Relaxed structures: Sn4GeC3

In Sn4GeC3, one Ge atom in 4 was replaced by B or N. All runs used one cell of 32 atoms, in which the atoms and the lattice relaxed.

B substituting for Ge in Sn4GeC3 (P-43m), 1 in 4, relaxed in PBE (Quantum ESPRESSO):
{"group": "I-43m", "cell": {"a": 10.623}, "sites": [["B", "2a", 0, 0, 0], ["C", "24g", 0.0001, 0.2465, 0.2465], ["Ge", "6b", 0, 0, 0.5], ["Sn", "8c", 0.1206, 0.1206, 0.8794], ["Sn", "24g", 0.1341, 0.3631, 0.6369]]}

N substituting for Ge in Sn4GeC3 (P-43m), 1 in 4, relaxed in PBE (Quantum ESPRESSO):
{"group": "I-43m", "cell": {"a": 10.592}, "sites": [["C", "24g", 0.0016, 0.2442, 0.2442], ["Ge", "6b", 0, 0, 0.5], ["N", "2a", 0, 0, 0], ["Sn", "8c", 0.1226, 0.1226, 0.8774], ["Sn", "24g", 0.1345, 0.3618, 0.6382]]}
